Relaxed structures from a DFT study of Cu on Mo's site in MoS2 (R3m)

They can include metastable forms and reference structures, such as a clean host or a free molecule. Learned potentials proposed many of the starting structures, and made any amorphous part.

A periodic cell (CuMo31S64, charge -2, atomic moments summing to 0.8 μB), relaxed in r2SCAN+rVV10:
96
Lattice="-12.7017 0 0 -6.3508 -11 0 -6.3508 -3.6667 12.3898" pbc="T T T"
Mo -12.704 -5.502 0.011
Mo -9.518 -5.487 -0.001
Mo -3.183 -5.489 0
Mo -11.058 -2.79 0.036
Mo -7.927 -2.752 0.006
Mo -4.776 -2.752 0.005
Mo -1.645 -2.789 0.035
Mo -9.466 -0.012 0.016
Mo -6.352 -0.009 -0.001
Mo -3.236 -0.009 0.012
Cu -12.696 -0.525 0.132
S -15.913 -9.16 1.533
S -12.703 -9.164 1.545
S -9.495 -9.159 1.529
S -6.355 -9.164 1.454
S -7.93 -6.404 1.542
S -4.773 -6.405 1.542
S -14.298 -6.423 1.555
S -11.108 -6.423 1.553
S -12.703 -3.674 1.569
S -9.486 -3.692 1.579
S -6.35 -3.666 1.562
S -3.213 -3.691 1.576
S -11.014 -0.973 1.614
S -1.683 -0.966 1.611
S -7.908 -0.925 1.572
S -4.791 -0.922 1.568
S -19.052 -10.998 4.635
S -15.875 -10.999 4.639
S -12.701 -10.997 4.638
S -9.528 -10.999 4.639
S -17.467 -8.248 4.635
S -14.291 -8.248 4.638
S -11.112 -8.249 4.638
S -7.937 -8.248 4.636
S -15.879 -5.497 4.64
S -12.702 -5.496 4.64
S -9.525 -5.497 4.641
S -6.351 -5.497 4.642
S -14.292 -2.749 4.639
S -11.111 -2.749 4.64
S -7.937 -2.746 4.643
S -4.765 -2.746 4.643
Mo -15.878 -12.831 6.197
Mo -12.703 -12.826 6.199
Mo -9.528 -12.831 6.196
Mo -17.465 -10.082 6.191
Mo -14.289 -10.081 6.194
Mo -11.116 -10.081 6.195
Mo -7.94 -10.082 6.191
Mo -15.879 -7.33 6.194
Mo -12.702 -7.33 6.192
Mo -9.526 -7.33 6.194
Mo -6.351 -7.332 6.192
Mo -14.291 -4.581 6.196
Mo -11.114 -4.58 6.197
Mo -7.94 -4.58 6.197
Mo -4.764 -4.58 6.197
Mo -12.702 -1.832 6.193
S -19.053 -10.998 7.747
S -17.466 -8.249 7.749
S -14.29 -8.247 7.749
S -11.114 -8.247 7.749
S -7.939 -8.249 7.749
S -15.877 -10.996 7.753
S -12.702 -10.994 7.756
S -9.527 -10.997 7.752
S -15.879 -5.498 7.754
S -12.702 -5.499 7.75
S -9.525 -5.498 7.755
S -6.352 -5.499 7.752
S -14.29 -2.748 7.752
S -11.115 -2.748 7.753
S -7.938 -2.747 7.757
S -4.765 -2.746 7.756
S -22.244 -12.846 10.838
S -19.055 -12.833 10.838
S -15.865 -12.844 10.835
S -12.704 -12.707 10.777
S -20.639 -10.078 10.841
S -17.467 -10.077 10.841
S -14.296 -10.034 10.817
S -11.108 -10.037 10.819
S -15.865 -7.33 10.837
S -12.701 -7.317 10.827
S -9.537 -7.332 10.837
S -14.275 -4.592 10.832
S -11.129 -4.59 10.832
S -19.052 -7.317 10.876
S -17.452 -4.586 10.915
S -7.942 -4.579 10.915
Mo -14.276 -11.863 12.348
Mo -11.132 -11.865 12.349
Mo -20.651 -11.916 12.386
Mo -17.459 -11.915 12.384
Mo -12.702 -9.137 12.378

A periodic cell (CuMo15S32, charge -2, atomic moments summing to 0.8 μB), relaxed in r2SCAN+rVV10:
48
Lattice="6.3508 -3.6667 -6.1949 0 7.3333 -6.1949 6.3508 3.6667 6.1949" pbc="T T T"
S 7.912 0.925 -7.763
S 6.313 3.667 -7.784
S 6.326 -1.802 -7.664
S 1.517 6.423 -7.644
Mo 4.73 -0.831 -6.212
Mo 7.924 -0.837 -6.156
Mo 9.492 1.841 -6.22
Mo 6.329 1.854 -6.212
Mo 4.75 4.579 -6.207
Mo 7.903 4.578 -6.244
Mo 3.207 7.302 -6.153
S 11.164 6.438 -4.821
S 6.344 3.68 -4.66
S 9.507 3.686 -4.688
S 7.946 6.407 -4.691
S 6.326 -1.661 -4.571
S 4.743 0.962 -4.639
S 7.924 0.991 -4.625
S 3.178 3.646 -4.636
S 1.666 6.33 -4.575
S 4.795 6.398 -4.629
S 4.63 9.995 -1.681
S 4.73 -0.92 -1.56
S 7.868 -0.932 -1.614
S 6.317 1.829 -1.571
S 9.534 1.84 -1.592
S 4.738 4.565 -1.568
S 7.926 4.578 -1.576
S 11.1 4.625 -1.592
S 3.122 7.298 -1.612
S 6.351 7.322 -1.584
S 9.513 7.335 -1.576
S 3.125 1.817 -1.511
Mo 9.486 -0.049 -0.109
Mo 4.717 8.218 -0.087
Mo 6.331 -0.007 -0.021
Mo 4.741 2.742 0.001
Mo 7.926 2.737 -0.035
Mo 6.329 5.491 -0.027
Mo 9.522 5.511 -0.019
Mo 7.941 8.183 0.009
Cu 0.393 0.28 0.17
S 6.35 1.829 1.536
S 9.529 1.789 1.485
S 4.742 4.587 1.536
S 7.921 4.57 1.525
S 6.299 7.331 1.512
S 3.159 1.839 1.569

A periodic cell (CuMo31S64, charge -2, atomic moments summing to 0.8 μB), relaxed in r2SCAN+rVV10:
96
Lattice="-12.7017 0 0 -6.3508 -11 0 -6.3508 -3.6667 12.3898" pbc="T T T"
Mo -14.289 -8.245 0.016
Mo -7.961 -8.185 0.02
Mo -4.759 -8.174 0.047
Mo -9.516 -5.488 0.003
Mo -6.353 -5.482 0.009
Mo -3.186 -5.491 0.003
Mo -11.079 -2.793 0.021
Mo -7.929 -2.753 0.009
Mo -9.464 -0.027 0.047
Mo -6.354 -0.004 0.002
Cu -18.626 -10.746 0.168
S -1.553 -0.887 1.426
S -9.518 -9.199 1.531
S -11.117 -6.414 1.549
S -12.728 -3.638 1.533
S -3.177 -3.649 1.54
S -4.758 -0.921 1.54
S -15.871 -9.158 1.578
S -12.691 -9.164 1.558
S -6.354 -9.039 1.633
S -14.286 -6.401 1.558
S -7.947 -6.38 1.576
S -4.756 -6.36 1.585
S -9.504 -3.682 1.576
S -6.344 -3.658 1.564
S -11.007 -0.975 1.635
S -7.89 -0.932 1.584
S -19.053 -10.995 4.632
S -15.873 -10.996 4.638
S -12.699 -10.996 4.639
S -9.524 -10.997 4.633
S -17.463 -8.241 4.637
S -14.288 -8.245 4.638
S -11.111 -8.246 4.638
S -7.941 -8.243 4.64
S -15.877 -5.493 4.637
S -12.701 -5.493 4.638
S -9.528 -5.496 4.641
S -6.354 -5.494 4.642
S -14.29 -2.742 4.633
S -11.112 -2.747 4.64
S -7.94 -2.747 4.642
S -4.763 -2.745 4.637
Mo -19.053 -12.828 6.19
Mo -15.877 -12.828 6.194
Mo -12.701 -12.829 6.193
Mo -9.526 -12.828 6.191
Mo -17.464 -10.078 6.188
Mo -14.288 -10.079 6.193
Mo -11.112 -10.08 6.193
Mo -7.939 -10.079 6.19
Mo -15.877 -7.326 6.193
Mo -12.701 -7.328 6.192
Mo -9.528 -7.327 6.196
Mo -6.352 -7.328 6.193
Mo -14.291 -4.576 6.192
Mo -11.115 -4.579 6.195
Mo -7.943 -4.58 6.198
Mo -4.763 -4.577 6.193
S -19.051 -10.994 7.744
S -15.877 -10.993 7.747
S -9.525 -10.996 7.748
S -17.464 -8.246 7.746
S -14.289 -8.245 7.747
S -11.116 -8.247 7.748
S -7.938 -8.246 7.749
S -12.704 -5.496 7.748
S -14.29 -2.743 7.747
S -11.115 -2.744 7.75
S -4.763 -2.745 7.75
S -12.7 -10.998 7.75
S -15.879 -5.492 7.751
S -9.528 -5.495 7.754
S -6.352 -5.495 7.753
S -7.938 -2.746 7.753
S -19.06 -12.828 10.843
S -15.86 -12.829 10.835
S -20.645 -10.085 10.845
S -17.464 -10.078 10.839
S -14.286 -10.062 10.834
S -11.119 -10.07 10.842
S -9.556 -7.359 10.815
S -19.043 -7.316 10.834
S -15.863 -7.332 10.834
S -12.713 -7.335 10.83
S -14.288 -4.588 10.841
S -11.159 -4.593 10.813
S -8.044 -4.636 10.755
S -22.247 -12.84 10.886
S -12.708 -12.832 10.931
S -17.476 -4.578 10.933
Mo -7.978 -6.422 12.338
Mo -9.559 -3.698 12.337
Mo -17.463 -11.919 12.386
Mo -19.057 -9.156 12.387
Mo -11.131 -6.421 12.376

A periodic cell (CuMo15S32, charge -2, atomic moments summing to 0.9 μB), relaxed in r2SCAN+rVV10:
48
Lattice="6.3508 -3.6667 -6.1949 0 7.3333 -6.1949 6.3508 3.6667 6.1949" pbc="T T T"
S 6.362 -1.625 -7.824
S 4.751 1.029 -7.784
S 7.945 0.977 -7.762
S 6.327 3.715 -7.768
S 3.148 3.729 -7.726
S 1.413 6.524 -7.538
Mo 4.803 -0.818 -6.265
Mo 7.948 -0.806 -6.171
Mo 3.178 1.873 -6.203
Mo 6.352 1.893 -6.211
Mo 9.517 1.87 -6.207
Mo 4.765 4.611 -6.178
Mo 7.934 4.604 -6.227
Mo 1.575 4.57 -6.121
Mo 3.175 7.324 -6.093
S 11.231 6.462 -4.835
S 4.766 0.963 -4.664
S 9.525 3.702 -4.66
S 7.977 6.437 -4.68
S 6.372 -1.662 -4.635
S 7.941 1.012 -4.632
S 3.195 3.662 -4.612
S 6.365 3.706 -4.645
S 4.813 6.43 -4.608
S 1.709 6.341 -4.479
S 4.638 9.961 -1.711
S 7.894 -0.908 -1.597
S 9.56 1.848 -1.601
S 6.335 1.851 -1.559
S 7.942 4.599 -1.564
S 3.153 7.322 -1.595
S 4.712 -0.886 -1.52
S 3.145 1.818 -1.493
S 4.763 4.583 -1.548
S 6.39 7.337 -1.549
Mo 9.542 -0.052 -0.095
Cu 12.524 0.389 -0.126
Mo 4.751 8.203 -0.061
Mo 6.356 0.02 -0.009
Mo 4.76 2.756 0.018
Mo 7.961 2.753 -0.033
Mo 6.357 5.501 0.001
S 6.386 1.849 1.545
S 9.592 1.816 1.469
S 7.954 4.572 1.544
S 3.15 1.866 1.581
S 4.76 4.596 1.557
S 6.318 7.33 1.556

A periodic cell (CuMo31S64, charge -2, atomic moments summing to 0.8 μB), relaxed in r2SCAN+rVV10:
96
Lattice="-12.7017 0 0 -6.3508 -11 0 -6.3508 -3.6667 12.3898" pbc="T T T"
Mo -14.296 -8.247 0.014
Mo -11.116 -8.239 0.002
Mo -12.698 -5.485 0.012
Mo -9.51 -5.488 0.007
Mo -6.348 -5.478 0.002
Mo -3.186 -5.485 0.007
Mo -11.053 -2.755 0.044
Mo -7.919 -2.753 0.017
Mo -4.772 -2.749 0.003
Mo -6.346 -0.002 0.009
Mo -9.495 -0.019 0.051
S -9.514 -9.165 1.532
S -6.352 -9.133 1.508
S -1.587 -0.921 1.504
S -15.895 -9.162 1.566
S -12.7 -9.159 1.56
S -14.291 -6.406 1.56
S -11.11 -6.408 1.558
S -7.933 -6.391 1.566
S -4.763 -6.39 1.568
S -9.487 -3.688 1.581
S -6.34 -3.664 1.57
S -3.193 -3.668 1.569
S -12.702 -3.638 1.557
S -11.012 -0.979 1.624
S -7.9 -0.922 1.58
S -4.768 -0.918 1.565
S -19.049 -10.991 4.633
S -15.875 -10.992 4.634
S -12.7 -10.991 4.635
S -9.522 -10.994 4.632
S -17.465 -8.24 4.636
S -14.291 -8.24 4.635
S -11.111 -8.241 4.633
S -7.934 -8.241 4.634
S -15.878 -5.49 4.636
S -12.701 -5.489 4.635
S -9.525 -5.491 4.636
S -6.349 -5.491 4.639
S -14.29 -2.74 4.635
S -11.111 -2.742 4.634
S -7.937 -2.741 4.637
S -4.762 -2.741 4.639
Mo -19.051 -12.825 6.189
Mo -15.877 -12.824 6.189
Mo -12.701 -12.823 6.192
Mo -9.526 -12.824 6.192
Mo -17.463 -10.075 6.189
Mo -14.289 -10.074 6.19
Mo -11.112 -10.074 6.187
Mo -7.937 -10.075 6.189
Mo -15.877 -7.322 6.191
Mo -12.701 -7.324 6.188
Mo -9.525 -7.325 6.189
Mo -6.35 -7.324 6.193
Mo -14.291 -4.574 6.191
Mo -11.113 -4.574 6.191
Mo -7.939 -4.574 6.193
Mo -4.762 -4.574 6.194
S -19.051 -10.992 7.745
S -15.875 -10.991 7.747
S -12.699 -10.989 7.745
S -9.525 -10.99 7.746
S -17.463 -8.241 7.748
S -14.288 -8.239 7.744
S -11.113 -8.241 7.743
S -7.938 -8.242 7.747
S -12.702 -5.492 7.745
S -9.526 -5.493 7.746
S -14.288 -2.741 7.747
S -11.113 -2.742 7.747
S -7.938 -2.74 7.747
S -15.878 -5.489 7.753
S -6.35 -5.49 7.752
S -4.763 -2.741 7.751
S -19.061 -12.827 10.848
S -15.879 -12.82 10.838
S -12.699 -12.73 10.808
S -17.465 -10.067 10.845
S -14.29 -10.037 10.823
S -11.108 -10.049 10.829
S -15.858 -7.326 10.85
S -12.702 -7.323 10.836
S -9.548 -7.342 10.827
S -11.148 -4.589 10.825
S -8.014 -4.621 10.802
S -22.239 -12.853 10.864
S -20.638 -10.076 10.852
S -19.032 -7.299 10.867
S -14.288 -4.582 10.857
S -17.476 -4.583 10.951
Cu -13.113 -14.42 12.298
Mo -11.092 -11.854 12.388
Mo -14.293 -11.84 12.377
Mo -7.982 -6.457 12.388
Mo -9.585 -3.683 12.371

A periodic cell (CuMo15S32, charge +2, net moment 1 μB), relaxed in HSE06:
48
Lattice="6.3508 -3.6667 -6.1949 0 7.3333 -6.1949 6.3508 3.6667 6.1949" pbc="T T T"
S 6.361 -1.674 -7.855
S 7.956 0.986 -7.772
S 6.358 3.67 -7.749
S 9.527 3.683 -7.691
S 7.947 6.4 -7.708
S 11.132 6.437 -7.593
Mo 4.77 -0.88 -6.22
Mo 6.345 1.841 -6.217
Mo 1.623 4.574 -6.221
Mo 4.767 4.578 -6.219
Mo 7.909 4.569 -6.171
Mo 11.055 4.588 -6.102
Mo 9.478 7.276 -6.099
S 6.348 -1.87 -4.794
S 1.554 6.435 -4.793
S 4.757 0.928 -4.681
S 7.934 0.901 -4.69
S 3.181 3.66 -4.683
S 6.318 3.652 -4.656
S 4.744 6.413 -4.681
S 9.467 3.606 -4.623
S 7.849 6.393 -4.614
S 10.894 6.295 -4.484
S 1.729 -0.983 -1.667
S 4.833 -0.938 -1.59
S 6.374 1.832 -1.554
S 3.199 1.851 -1.602
S 4.777 4.595 -1.551
S 11.097 4.603 -1.558
S 9.532 7.309 -1.559
S 9.537 1.788 -1.499
S 7.918 4.568 -1.54
S 6.316 7.365 -1.501
Cu 0.282 0.158 -0.272
Mo 3.229 -0.035 -0.096
Mo 1.586 2.798 -0.086
Mo 6.343 0.007 -0.008
Mo 4.77 2.747 -0.032
Mo 7.941 2.737 0.009
Mo 3.184 5.488 -0.002
Mo 6.346 5.505 0.008
Mo 9.509 5.491 -0.019
S 3.149 1.813 1.456
S 6.333 1.834 1.535
S 4.766 4.56 1.535
S 7.934 4.578 1.541
S 9.546 1.836 1.556
S 6.362 7.346 1.553

A periodic cell (CuMo15S32, charge +1, net moment 2 μB), relaxed in HSE06:
48
Lattice="6.3508 -3.6667 -6.1949 0 7.3333 -6.1949 6.3508 3.6667 6.1949" pbc="T T T"
S 6.361 -1.656 -7.836
S 7.951 0.997 -7.774
S 6.353 3.678 -7.755
S 9.525 3.68 -7.715
S 7.955 6.404 -7.711
S 11.167 6.436 -7.588
Mo 7.927 -0.84 -6.27
Mo 3.213 7.277 -6.27
Mo 4.772 -0.858 -6.213
Mo 6.344 1.854 -6.219
Mo 4.761 4.578 -6.222
Mo 7.915 4.571 -6.183
Mo 11.078 4.55 -6.126
Mo 9.505 7.253 -6.104
S 1.538 6.436 -4.785
S 6.359 -1.777 -4.747
S 4.757 0.948 -4.676
S 7.934 0.93 -4.686
S 3.171 3.666 -4.68
S 6.321 3.663 -4.662
S 4.743 6.405 -4.681
S 9.476 3.614 -4.63
S 7.863 6.39 -4.625
S 10.943 6.3 -4.519
S 4.812 -0.937 -1.584
S 3.177 1.834 -1.584
S 6.369 1.823 -1.552
S 4.767 4.578 -1.552
S 11.096 4.614 -1.559
S 9.526 7.31 -1.568
S 8.035 10.016 -1.64
S 9.555 1.783 -1.491
S 7.927 4.553 -1.538
S 6.317 7.323 -1.522
Cu 0.288 0.224 -0.232
Mo 6.34 -0.001 -0.011
Mo 4.763 2.735 -0.03
Mo 7.942 2.722 0.008
Mo 3.179 5.496 -0.009
Mo 6.343 5.481 0
Mo 9.514 5.496 -0.019
Mo 7.945 8.203 -0.037
S 3.138 1.81 1.459
S 6.331 1.824 1.531
S 9.559 1.831 1.548
S 4.757 4.552 1.528
S 7.937 4.564 1.533
S 6.366 7.315 1.541

A periodic cell (CuMo15S32, net moment 3 μB), relaxed in HSE06:
48
Lattice="6.3508 -3.6667 -6.1949 0 7.3333 -6.1949 6.3508 3.6667 6.1949" pbc="T T T"
S 6.353 -1.621 -7.856
S 4.748 1.006 -7.771
S 7.955 1.006 -7.771
S 3.174 3.683 -7.727
S 6.351 3.7 -7.743
S 9.528 3.682 -7.728
S 1.584 6.419 -7.651
S 4.778 6.41 -7.74
S 7.924 6.409 -7.741
S 11.118 6.416 -7.652
Mo 4.795 -0.841 -6.282
Mo 7.916 -0.842 -6.281
Mo 3.174 1.848 -6.202
Mo 6.353 1.872 -6.217
Mo 1.629 4.545 -6.151
Mo 11.075 4.543 -6.152
Mo 4.772 4.591 -6.192
Mo 7.932 4.59 -6.192
Mo 3.226 7.311 -6.189
Mo 9.479 7.307 -6.191
S 6.354 -1.828 -4.808
S 4.773 0.931 -4.687
S 7.932 0.932 -4.687
S 6.352 3.676 -4.657
S 3.215 3.641 -4.632
S 9.489 3.64 -4.632
S 10.996 6.348 -4.581
S 1.705 6.352 -4.582
S 4.796 6.418 -4.647
S 7.909 6.417 -4.647
S 3.166 1.814 -1.557
S 9.541 1.813 -1.557
S 6.353 1.839 -1.549
S 4.772 4.595 -1.542
S 7.932 4.595 -1.542
S 6.352 7.353 -1.495
Mo 6.353 0.006 -0.007
Mo 4.754 2.753 -0.021
Mo 7.954 2.752 -0.021
Mo 3.181 5.514 -0.008
Mo 6.353 5.495 0.011
Cu 6.349 10.66 0.212
S 3.137 1.842 1.49
S 6.354 1.849 1.516
S 9.572 1.839 1.487
S 4.758 4.571 1.533
S 7.948 4.57 1.533
S 6.352 7.318 1.559

A periodic cell (CuMo15S32, charge -1, net moment 4 μB), relaxed in HSE06:
48
Lattice="6.3508 -3.6667 -6.1949 0 7.3333 -6.1949 6.3508 3.6667 6.1949" pbc="T T T"
S 6.352 -1.653 -7.853
S 4.754 0.986 -7.769
S 7.95 0.986 -7.769
S 3.179 3.684 -7.731
S 6.352 3.69 -7.746
S 9.524 3.684 -7.732
S 4.783 6.408 -7.747
S 7.922 6.408 -7.747
S 1.579 6.44 -7.644
S 11.124 6.439 -7.645
Mo 4.778 -0.853 -6.269
Mo 3.179 1.847 -6.205
Mo 6.353 1.859 -6.221
Mo 1.638 4.554 -6.157
Mo 4.777 4.587 -6.195
Mo 7.928 4.587 -6.195
Mo 11.068 4.554 -6.158
Mo 3.245 7.311 -6.184
Mo 9.461 7.311 -6.185
S 6.353 -1.849 -4.797
S 4.774 0.928 -4.687
S 7.931 0.928 -4.687
S 6.353 3.666 -4.661
S 3.217 3.643 -4.638
S 9.488 3.643 -4.638
S 1.703 6.365 -4.588
S 4.804 6.41 -4.643
S 7.902 6.41 -4.643
S 11.002 6.364 -4.588
S 3.168 1.823 -1.547
S 6.352 1.836 -1.549
S 9.536 1.824 -1.547
S 4.772 4.596 -1.542
S 7.932 4.597 -1.542
S 6.352 7.365 -1.497
Mo 1.578 2.814 -0.074
Mo 6.353 0.001 -0.008
Mo 4.764 2.756 -0.017
Mo 7.942 2.756 -0.017
Mo 3.176 5.514 -0.011
Mo 6.353 5.505 0.007
Cu 6.352 10.64 0.2
S 6.353 1.843 1.521
S 3.141 1.854 1.493
S 9.564 1.854 1.493
S 4.759 4.58 1.529
S 7.946 4.579 1.53
S 6.352 7.332 1.549

A periodic cell (CuMo15S32, charge -2, net moment 1 μB), relaxed in HSE06:
48
Lattice="6.3508 -3.6667 -6.1949 0 7.3333 -6.1949 6.3508 3.6667 6.1949" pbc="T T T"
S 6.353 -1.704 -7.734
S 4.767 0.973 -7.749
S 7.942 0.971 -7.749
S 3.208 3.657 -7.747
S 6.354 3.683 -7.748
S 9.5 3.657 -7.747
S 1.642 6.387 -7.7
S 4.791 6.41 -7.747
S 7.916 6.409 -7.748
S 11.066 6.388 -7.702
Mo 4.784 -0.837 -6.208
Mo 7.929 -0.839 -6.207
Mo 3.189 1.847 -6.198
Mo 9.521 1.847 -6.198
Mo 6.355 1.869 -6.203
Mo 1.665 4.537 -6.189
Mo 11.045 4.536 -6.189
Mo 4.783 4.582 -6.2
Mo 7.926 4.583 -6.2
Mo 3.253 7.324 -6.193
Mo 6.355 7.325 -6.199
Mo 9.454 7.321 -6.194
S 6.353 -1.735 -4.7
S 4.772 0.965 -4.654
S 7.938 0.964 -4.654
S 6.355 3.68 -4.655
S 1.67 6.372 -4.657
S 11.039 6.371 -4.656
S 3.219 3.65 -4.643
S 9.49 3.65 -4.643
S 4.797 6.407 -4.648
S 7.912 6.407 -4.647
S 3.153 1.834 -1.525
S 6.354 1.835 -1.532
S 9.557 1.835 -1.525
S 4.766 4.585 -1.533
S 7.943 4.586 -1.534
S 6.354 7.342 -1.512
Mo 4.76 2.753 -0.002
Mo 7.95 2.753 -0.003
Mo 6.355 5.496 0.003
Cu 6.355 10.447 0.033
S 3.15 1.84 1.517
S 6.355 1.834 1.526
S 9.561 1.839 1.515
S 4.763 4.583 1.534
S 7.947 4.582 1.534
S 6.355 7.339 1.522

A periodic cell (CuMo15S32, charge -3, net moment 2 μB), relaxed in HSE06:
48
Lattice="6.3508 -3.6667 -6.1949 0 7.3333 -6.1949 6.3508 3.6667 6.1949" pbc="T T T"
S 6.353 -1.684 -7.758
S 4.767 0.985 -7.759
S 7.94 0.986 -7.758
S 9.508 3.676 -7.75
S 3.201 3.674 -7.75
S 6.354 3.696 -7.746
S 1.615 6.41 -7.682
S 11.099 6.416 -7.681
Mo 4.782 -0.825 -6.223
Mo 7.921 -0.824 -6.222
Mo 3.202 1.864 -6.203
Mo 6.355 1.873 -6.211
Mo 9.508 1.865 -6.203
Mo 1.651 4.513 -6.182
Mo 11.06 4.517 -6.182
Mo 4.778 4.592 -6.201
Mo 7.934 4.593 -6.202
Mo 3.255 7.324 -6.19
Mo 6.355 7.325 -6.202
Mo 9.457 7.33 -6.191
S 6.354 -1.752 -4.739
S 4.776 0.967 -4.662
S 7.932 0.969 -4.662
S 6.356 3.687 -4.664
S 3.221 3.656 -4.64
S 9.49 3.658 -4.64
S 1.676 6.375 -4.636
S 4.797 6.413 -4.648
S 7.915 6.415 -4.649
S 11.037 6.38 -4.637
S 4.786 -0.916 -1.553
S 7.924 -0.915 -1.553
S 3.149 1.835 -1.526
S 6.352 1.842 -1.53
S 9.553 1.838 -1.529
S 4.758 4.596 -1.532
S 7.948 4.598 -1.532
S 6.353 7.341 -1.512
Mo 4.752 2.759 -0.006
Mo 7.954 2.76 -0.007
Mo 6.354 5.501 0.002
Cu 6.357 10.426 0.078
S 3.14 1.849 1.507
S 6.353 1.843 1.517
S 9.564 1.851 1.507
S 4.753 4.59 1.527
S 7.955 4.591 1.526
S 6.354 7.33 1.526

A periodic cell (CuMo15S32, charge +3), relaxed in HSE06:
48
Lattice="6.3508 -3.6667 -6.1949 0 7.3333 -6.1949 6.3508 3.6667 6.1949" pbc="T T T"
S 4.759 0.949 -7.754
S 1.679 6.394 -7.779
S 3.183 3.664 -7.738
S 6.361 3.683 -7.73
S 9.543 3.696 -7.678
S 7.937 6.399 -7.705
S 11.135 6.448 -7.575
Mo 4.776 -0.865 -6.235
Mo 6.358 1.843 -6.208
Mo 1.632 4.562 -6.197
Mo 4.768 4.595 -6.198
Mo 7.92 4.574 -6.155
Mo 11.048 4.586 -6.051
Mo 9.486 7.277 -6.132
S 6.374 -1.867 -4.799
S 1.54 6.484 -4.79
S 4.775 0.92 -4.674
S 7.945 0.917 -4.67
S 3.191 3.672 -4.656
S 9.459 3.593 -4.598
S 6.326 3.656 -4.644
S 4.768 6.42 -4.646
S 7.882 6.404 -4.602
S 10.927 6.275 -4.481
S 4.835 -0.927 -1.578
S 3.222 1.857 -1.579
S 0.052 1.978 -1.627
S 1.624 4.668 -1.576
S 6.386 1.836 -1.545
S 9.547 1.798 -1.516
S 4.795 4.602 -1.537
S 7.931 4.584 -1.526
S 6.325 7.375 -1.467
Cu 0.35 0.218 -0.207
Mo 3.271 -0.021 -0.055
Mo 1.623 2.833 -0.069
Mo 6.354 0.012 0.008
Mo 7.96 2.74 0.007
Mo 4.793 2.757 -0.017
Mo 3.197 5.492 0.009
Mo 6.357 5.513 0.026
Mo 9.527 5.504 -0.006
S 3.178 1.837 1.482
S 6.361 1.845 1.545
S 9.564 1.833 1.541
S 7.956 4.577 1.545
S 4.78 4.566 1.551
S 6.376 7.338 1.584

A periodic cell (CuMo15S32, charge -4, net moment 1 μB), relaxed in HSE06:
48
Lattice="6.3508 -3.6667 -6.1949 0 7.3333 -6.1949 6.3508 3.6667 6.1949" pbc="T T T"
S 6.354 -1.716 -7.761
S 4.771 0.964 -7.758
S 7.937 0.965 -7.757
S 3.202 3.676 -7.751
S 9.505 3.677 -7.75
S 6.354 3.687 -7.749
S 1.619 6.436 -7.666
S 11.09 6.436 -7.667
Mo 4.757 -0.845 -6.22
Mo 7.951 -0.843 -6.219
Mo 3.209 1.865 -6.206
Mo 6.355 1.86 -6.214
Mo 9.5 1.865 -6.205
Mo 1.656 4.526 -6.183
Mo 11.053 4.526 -6.183
Mo 4.78 4.59 -6.203
Mo 7.93 4.591 -6.203
Mo 6.355 7.31 -6.202
S 6.355 -1.779 -4.73
S 4.779 0.951 -4.667
S 7.929 0.952 -4.666
S 6.355 3.678 -4.667
S 3.222 3.657 -4.644
S 9.487 3.658 -4.643
S 1.683 6.394 -4.646
S 4.803 6.408 -4.644
S 7.907 6.409 -4.644
S 11.026 6.395 -4.645
S 4.79 -0.919 -1.557
S 7.919 -0.919 -1.556
S 3.167 1.84 -1.525
S 6.353 1.838 -1.529
S 9.539 1.84 -1.526
S 4.759 4.602 -1.533
S 7.947 4.602 -1.533
S 6.353 7.357 -1.512
Mo 3.276 0.006 0.007
Mo 9.435 0.008 0.007
Mo 4.759 2.764 -0.006
Mo 7.949 2.764 -0.006
Mo 6.354 5.513 0
Cu 6.354 10.444 0.08
S 6.354 1.839 1.519
S 3.157 1.856 1.51
S 9.551 1.856 1.509
S 4.754 4.599 1.524
S 7.954 4.599 1.524
S 6.354 7.344 1.522

A periodic cell (CuMo15S32, charge -1), relaxed in HSE06:
48
Lattice="6.3508 -3.6667 -6.1949 0 7.3333 -6.1949 6.3508 3.6667 6.1949" pbc="T T T"
S 6.347 -1.631 -7.805
S 4.757 1.009 -7.774
S 7.946 1.007 -7.773
S 3.186 3.681 -7.749
S 6.355 3.715 -7.747
S 9.528 3.689 -7.747
S 1.533 6.428 -7.585
S 11.172 6.453 -7.591
Mo 4.787 -0.822 -6.253
Mo 7.905 -0.826 -6.255
Mo 3.189 1.862 -6.21
Mo 6.353 1.886 -6.223
Mo 9.518 1.863 -6.21
Mo 1.63 4.486 -6.161
Mo 11.082 4.492 -6.155
Mo 4.768 4.597 -6.199
Mo 7.942 4.601 -6.199
Mo 3.229 7.33 -6.191
S 6.343 -1.744 -4.775
S 4.775 0.966 -4.682
S 7.93 0.963 -4.684
S 6.355 3.693 -4.667
S 4.786 6.419 -4.651
S 7.925 6.424 -4.651
S 3.223 3.646 -4.631
S 9.485 3.646 -4.631
S 1.681 6.336 -4.604
S 11.055 6.346 -4.62
S 3.145 1.823 -1.55
S 9.547 1.83 -1.553
S 4.773 -0.914 -1.547
S 7.931 -0.912 -1.547
S 6.348 1.839 -1.545
S 4.758 4.588 -1.543
S 7.943 4.591 -1.543
S 6.35 7.317 -1.51
Mo 6.352 0.003 -0.01
Mo 9.476 0.007 -0.002
Mo 4.742 2.751 -0.023
Mo 7.955 2.753 -0.023
Mo 6.352 5.478 0.002
Cu 6.363 10.428 0.159
S 3.13 1.847 1.495
S 6.349 1.85 1.508
S 9.565 1.851 1.495
S 4.747 4.571 1.521
S 7.955 4.572 1.522
S 6.354 7.281 1.552
